Relaxed structures: Cs2O8IBr

Biaxial strain was applied to Cs2O8IBr in the (001) plane. Positive strain is tensile. The atoms and the rest of the lattice relaxed, so that the only stress is the imposed one.

Cs2O8IBr (I-4m2), relaxed in r2SCAN (our DFT code):
{"group": "I-4m2", "cell": {"a": 5.875, "c": 14.761}, "sites": [["Br", "2d", 0, 0.5, 0.75], ["Cs", "2b", 0, 0, 0.5], ["Cs", "2c", 0, 0.5, 0.25], ["I", "2a", 0, 0, 0], ["O", "8i", 0, 0.2501, 0.0673], ["O", "8i", 0, 0.2731, 0.6872]]}

Cs2O8IBr (I-4m2), relaxed in PBEsol (our DFT code):
{"group": "I-4m2", "cell": {"a": 5.861, "c": 14.736}, "sites": [["Br", "2d", 0, 0.5, 0.75], ["Cs", "2b", 0, 0, 0.5], ["Cs", "2c", 0, 0.5, 0.25], ["I", "2a", 0, 0, 0], ["O", "8i", 0, 0.2527, 0.0677], ["O", "8i", 0, 0.2708, 0.6869]]}

Cs2O8IBr (I-4m2), relaxed in r2SCAN+D3(BJ)-ATM (our DFT code):
{"group": "I-4m2", "cell": {"a": 5.837, "c": 14.671}, "sites": [["Br", "2d", 0, 0.5, 0.75], ["Cs", "2b", 0, 0, 0.5], ["Cs", "2c", 0, 0.5, 0.25], ["I", "2a", 0, 0, 0], ["O", "8i", 0, 0.2517, 0.0677], ["O", "8i", 0, 0.2717, 0.6868]]}

Cs2O8IBr (I-4m2), relaxed in LDA (CP2K):
{"group": "I-4m2", "cell": {"a": 5.693, "c": 14.537}, "sites": [["Br", "2d", 0, 0.5, 0.75], ["Cs", "2b", 0, 0, 0.5], ["Cs", "2c", 0, 0.5, 0.25], ["I", "2a", 0, 0, 0], ["O", "8i", 0, 0.262, 0.6858], ["O", "8i", 0, 0.2688, 0.0688]]}

Cs2O8IBr (I-4m2), +0.5% biaxial strain in the (001) plane, relaxed in r2SCAN (our DFT code):
{"group": "I-4m2", "cell": {"a": 5.904, "c": 14.714}, "sites": [["Br", "2d", 0, 0.5, 0.75], ["Cs", "2b", 0, 0, 0.5], ["Cs", "2c", 0, 0.5, 0.25], ["I", "2a", 0, 0, 0], ["O", "8i", 0, 0.249, 0.0675], ["O", "8i", 0, 0.2742, 0.687]]}

Cs2O8IBr (I-4m2), +0.5% biaxial strain in the (001) plane, relaxed in PBEsol (our DFT code):
{"group": "I-4m2", "cell": {"a": 5.891, "c": 14.681}, "sites": [["Br", "2d", 0, 0.5, 0.75], ["Cs", "2b", 0, 0, 0.5], ["Cs", "2c", 0, 0.5, 0.25], ["I", "2a", 0, 0, 0], ["O", "8i", 0, 0.2516, 0.0679], ["O", "8i", 0, 0.2719, 0.6866]]}

Cs2O8IBr (I-4m2), +0.5% biaxial strain in the (001) plane, relaxed in r2SCAN+D3(BJ)-ATM (our DFT code):
{"group": "I-4m2", "cell": {"a": 5.869, "c": 14.618}, "sites": [["Br", "2d", 0, 0.5, 0.75], ["Cs", "2b", 0, 0, 0.5], ["Cs", "2c", 0, 0.5, 0.25], ["I", "2a", 0, 0, 0], ["O", "8i", 0, 0.2505, 0.0679], ["O", "8i", 0, 0.2729, 0.6866]]}

Cs2O8IBr (I-4m2), +0.5% biaxial strain in the (001) plane, relaxed in LDA (CP2K):
{"group": "I-4m2", "cell": {"a": 5.722, "c": 14.485}, "sites": [["Br", "2d", 0, 0.5, 0.75], ["Cs", "2b", 0, 0, 0.5], ["Cs", "2c", 0, 0.5, 0.25], ["I", "2a", 0, 0, 0], ["O", "8i", 0, 0.2631, 0.6856], ["O", "8i", 0, 0.2677, 0.0689]]}

Cs2O8IBr (I-4m2), +1% biaxial strain in the (001) plane, relaxed in r2SCAN (our DFT code):
{"group": "I-4m2", "cell": {"a": 5.934, "c": 14.659}, "sites": [["Br", "2d", 0, 0.5, 0.75], ["Cs", "2b", 0, 0, 0.5], ["Cs", "2c", 0, 0.5, 0.25], ["I", "2a", 0, 0, 0], ["O", "8i", 0, 0.2479, 0.0677], ["O", "8i", 0, 0.2752, 0.6868]]}

Cs2O8IBr (I-4m2), +1% biaxial strain in the (001) plane, relaxed in PBEsol (our DFT code):
{"group": "I-4m2", "cell": {"a": 5.92, "c": 14.631}, "sites": [["Br", "2d", 0, 0.5, 0.75], ["Cs", "2b", 0, 0, 0.5], ["Cs", "2c", 0, 0.5, 0.25], ["I", "2a", 0, 0, 0], ["O", "8i", 0, 0.2504, 0.0681], ["O", "8i", 0, 0.273, 0.6864]]}

Cs2O8IBr (I-4m2), +1% biaxial strain in the (001) plane, relaxed in r2SCAN+D3(BJ)-ATM (our DFT code):
{"group": "I-4m2", "cell": {"a": 5.898, "c": 14.566}, "sites": [["Br", "2d", 0, 0.5, 0.75], ["Cs", "2b", 0, 0, 0.5], ["Cs", "2c", 0, 0.5, 0.25], ["I", "2a", 0, 0, 0], ["O", "8i", 0, 0.2494, 0.0681], ["O", "8i", 0, 0.274, 0.6864]]}

Cs2O8IBr (I-4m2), +1% biaxial strain in the (001) plane, relaxed in LDA (CP2K):
{"group": "I-4m2", "cell": {"a": 5.75, "c": 14.434}, "sites": [["Br", "2d", 0, 0.5, 0.75], ["Cs", "2b", 0, 0, 0.5], ["Cs", "2c", 0, 0.5, 0.25], ["I", "2a", 0, 0, 0], ["O", "8i", 0, 0.2642, 0.6854], ["O", "8i", 0, 0.2666, 0.069]]}

Cs2O8IBr (I-4m2), +1.5% biaxial strain in the (001) plane, relaxed in r2SCAN (our DFT code):
{"group": "I-4m2", "cell": {"a": 5.963, "c": 14.607}, "sites": [["Br", "2d", 0, 0.5, 0.75], ["Cs", "2b", 0, 0, 0.5], ["Cs", "2c", 0, 0.5, 0.25], ["I", "2a", 0, 0, 0], ["O", "8i", 0, 0.2468, 0.0679], ["O", "8i", 0, 0.2763, 0.6866]]}

Cs2O8IBr (I-4m2), +1.5% biaxial strain in the (001) plane, relaxed in PBEsol (our DFT code):
{"group": "I-4m2", "cell": {"a": 5.949, "c": 14.568}, "sites": [["Br", "2d", 0, 0.5, 0.75], ["Cs", "2b", 0, 0, 0.5], ["Cs", "2c", 0, 0.5, 0.25], ["I", "2a", 0, 0, 0], ["O", "8i", 0, 0.2492, 0.0683], ["O", "8i", 0, 0.2742, 0.6862]]}

Cs2O8IBr (I-4m2), +1.5% biaxial strain in the (001) plane, relaxed in r2SCAN+D3(BJ)-ATM (our DFT code):
{"group": "I-4m2", "cell": {"a": 5.927, "c": 14.514}, "sites": [["Br", "2d", 0, 0.5, 0.75], ["Cs", "2b", 0, 0, 0.5], ["Cs", "2c", 0, 0.5, 0.25], ["I", "2a", 0, 0, 0], ["O", "8i", 0, 0.2482, 0.0683], ["O", "8i", 0, 0.275, 0.6862]]}

Cs2O8IBr (I-4m2), +1.5% biaxial strain in the (001) plane, relaxed in LDA (CP2K):
{"group": "I-4m2", "cell": {"a": 5.779, "c": 14.381}, "sites": [["Br", "2d", 0, 0.5, 0.75], ["Cs", "2b", 0, 0, 0.5], ["Cs", "2c", 0, 0.5, 0.25], ["I", "2a", 0, 0, 0], ["O", "8i", 0, 0.2654, 0.6852], ["O", "8i", 0, 0.2655, 0.0692]]}

Cs2O8IBr (I-4m2), +1.5% biaxial strain in the (001) plane, other dimensions held, relaxed in r2SCAN (our DFT code):
{"group": "I-4m2", "cell": {"a": 5.963, "c": 14.767}, "sites": [["Br", "2d", 0, 0.5, 0.75], ["Cs", "2b", 0, 0, 0.5], ["Cs", "2c", 0, 0.5, 0.25], ["I", "2a", 0, 0, 0], ["O", "8i", 0, 0.2467, 0.0673], ["O", "8i", 0, 0.2763, 0.6872]]}

Cs2O8IBr (I-4m2), +1.5% biaxial strain in the (001) plane, other dimensions held, relaxed in PBEsol (our DFT code):
{"group": "I-4m2", "cell": {"a": 5.949, "c": 14.736}, "sites": [["Br", "2d", 0, 0.5, 0.75], ["Cs", "2b", 0, 0, 0.5], ["Cs", "2c", 0, 0.5, 0.25], ["I", "2a", 0, 0, 0], ["O", "8i", 0, 0.2492, 0.0676], ["O", "8i", 0, 0.2741, 0.6869]]}

Cs2O8IBr (I-4m2), +1.5% biaxial strain in the (001) plane, other dimensions held, relaxed in r2SCAN+D3(BJ)-ATM (our DFT code):
{"group": "I-4m2", "cell": {"a": 5.927, "c": 14.669}, "sites": [["Br", "2d", 0, 0.5, 0.75], ["Cs", "2b", 0, 0, 0.5], ["Cs", "2c", 0, 0.5, 0.25], ["I", "2a", 0, 0, 0], ["O", "8i", 0, 0.2482, 0.0677], ["O", "8i", 0, 0.275, 0.6868]]}

Cs2O8IBr (I-4m2), +1.5% biaxial strain in the (001) plane, other dimensions held, relaxed in LDA (CP2K):
{"group": "I-4m2", "cell": {"a": 5.779, "c": 14.537}, "sites": [["Br", "2d", 0, 0.5, 0.75], ["Cs", "2b", 0, 0, 0.5], ["Cs", "2c", 0, 0.5, 0.25], ["I", "2a", 0, 0, 0], ["O", "8i", 0, 0.2653, 0.0687], ["O", "8i", 0, 0.2654, 0.6858]]}
